Trigonal Sr2Rh3Al from first principles

Sr2Rh3Al was built from Ca2Rh3Al (R-3m) by replacing Ca by Sr.

How was it computed?
Structure relaxed by r2SCAN in our DFT code. Relaxed separately: PBEsol (our DFT code).

Computing times, on virtual CPUs of a shared Intel Xeon server
Method | k-points | One run
r2SCAN (our DFT code) | 8×8×8 | 2.8 min on 1 CPU
PBEsol (our DFT code) | 8×8×8 | 85 s on 1 CPU
LAK (VASP) | 8×8×8 | not given
HSE06 (our DFT code) | 7×7×7 | 3.1 min on 4 CPUs
PBEsol+DMFT (w2dynamics) | 8×8×8 | not given
One run is the wall time to compute the 6-atom cell from scratch, at fixed geometry with those k-points, plus any analysis of its bands, orbitals and charges, which differs between methods. DMFT's k-points and times are for primitive cells, which can have fewer atoms, and one run covers its bands and all the iterations of its loop.

The plasma energy is the unscreened one, from the bands' slopes on the Fermi surface, which was sampled on a fine grid of its own, and not on the k-mesh. It is not the plasmon's energy, which is shifted by transitions between bands. Among metals that have been measured, Drude fits to optical data mostly come within 10% of such values for simple and noble metals. They are up to about 40% lower for transition metals and their compounds, and lower still for strongly correlated ones. The mean over directions is a root mean square. The resistivity is only the part that phonons cause in a perfect, ordered crystal, by the Boltzmann equation with harmonic phonons and no thermal expansion. In tests, half of 74 compounds measured 1.1 to 2 times r2SCAN's value, or 1.2 to 2.1 times PBEsol's, in part from their defects. A quarter measured more, carbides often several times as much, and a few about a third less than was computed. The mean over directions is the inverse of the mean conductivity, and is near a polycrystal's value.

What does the calculation predict?
Property | r2SCAN | PBEsol
Formation energy (eV/atom) | −0.493 | −0.432
Volume per atom (Å³) | 19.23 | 18.72
Resistivity from phonons at 300 K (mean over directions), in μΩ cm | 26.7 | 26.7
Drude plasma energy (mean over directions), in eV | 3.82 | 3.77

It has no band gap in r2SCAN, and the states at the Fermi level are mainly Rh d. It has none in HSE06 either. Dynamical mean-field theory (PBEsol+DMFT in w2dynamics; U = 4.5 eV and J = 0.67 eV on Rh d) describes the paramagnet at 600 K. Such results depend on U and J. The paramagnet is a Fermi liquid. It has a mass enhancement of 1.1 and no large unscreened d moment.

What is known of its stability?
At 0 K, r2SCAN finds no imaginary vibration in a supercell of 48 atoms.

Where are the atoms?
data_Sr2Rh3Al
_symmetry_space_group_name_H-M 'R-3m'
_symmetry_Int_Tables_number 166
_cell_length_a 5.718
_cell_length_b 5.718
_cell_length_c 12.225
_cell_angle_alpha 90
_cell_angle_beta 90
_cell_angle_gamma 120
loop_
_atom_site_label
_atom_site_fract_x
_atom_site_fract_y
_atom_site_fract_z
Al1 0 0 0
Sr1 0 0 0.3726
Rh1 0 0.5 0.5